Relaxed structures: Ba2Ag2CS

Films of Ba2Ag2CS with (11-20) faces were cut to different thicknesses. Each has the bulk's composition, and bare surfaces. Indices refer to the conventional cell of the ordered crystal (P-6m2). The in-plane lattice was held at the bulk's, and all atoms relaxed.

The (11-20) surface of Ba2Ag2CS (P-6m2), 4.3 Å film, relaxed in PBEsol (GPAW):
12
Lattice="8.7848 0 0 0 7.3823 0 0 0 15.132" pbc="T T F"
Ag 4.392 6.161 5.963
Ba 2.491 3.313 6.135
Ba 6.293 3.313 6.135
C 0 3.242 6.878
S 4.392 1.03 6.97
Ag 0 1.397 7.551
Ag 0 5.088 7.581
S 4.392 4.721 8.162
C 0 6.934 8.254
Ba 2.491 7.004 8.997
Ba 6.293 7.004 8.997
Ag 4.392 2.47 9.169

The (11-20) surface of Ba2Ag2CS (P-6m2), 6.4 Å film, relaxed in PBEsol (GPAW):
18
Lattice="8.7848 0 0 0 7.3823 0 0 0 17.264" pbc="T T F"
Ag 4.392 6.279 5.729
S 4.392 1.431 6.381
Ba 2.212 3.688 6.394
Ba 6.573 3.688 6.394
C 0 6.349 7.15
Ag 0 1.08 7.288
Ag 4.392 2.278 8.632
C 0 2.779 8.632
S 4.392 4.689 8.632
Ag 0 4.891 8.632
Ba 2.518 7.079 8.632
Ba 6.267 7.079 8.632
Ag 0 1.08 9.976
C 0 6.349 10.114
S 4.392 1.431 10.883
Ba 2.212 3.688 10.87
Ba 6.573 3.688 10.87
Ag 4.392 6.279 11.535

The (11-20) surface of Ba2Ag2CS (P-6m2), 8.5 Å film, relaxed in PBEsol (GPAW):
24
Lattice="8.7848 0 0 0 7.3823 0 0 0 19.3959" pbc="T T F"
Ag 4.392 6.592 5.607
Ag 0 7.091 5.665
Ba 2.271 4.004 6.229
Ba 6.514 4.004 6.229
S 4.392 1.658 6.504
C 0 5.479 6.884
Ba 2.112 0.108 8.281
Ba 6.672 0.108 8.281
S 4.392 5.128 8.57
Ag 4.392 2.679 8.731
Ag 0 4.759 8.817
C 0 2.685 9.167
C 0 6.376 10.228
Ag 0 1.068 10.579
Ag 4.392 6.37 10.665
S 4.392 1.437 10.826
Ba 2.112 3.799 11.115
Ba 6.672 3.799 11.115
C 0 1.788 12.512
S 4.392 5.35 12.892
Ba 2.271 0.312 13.167
Ba 6.514 0.312 13.167
Ag 0 3.4 13.731
Ag 4.392 2.901 13.789
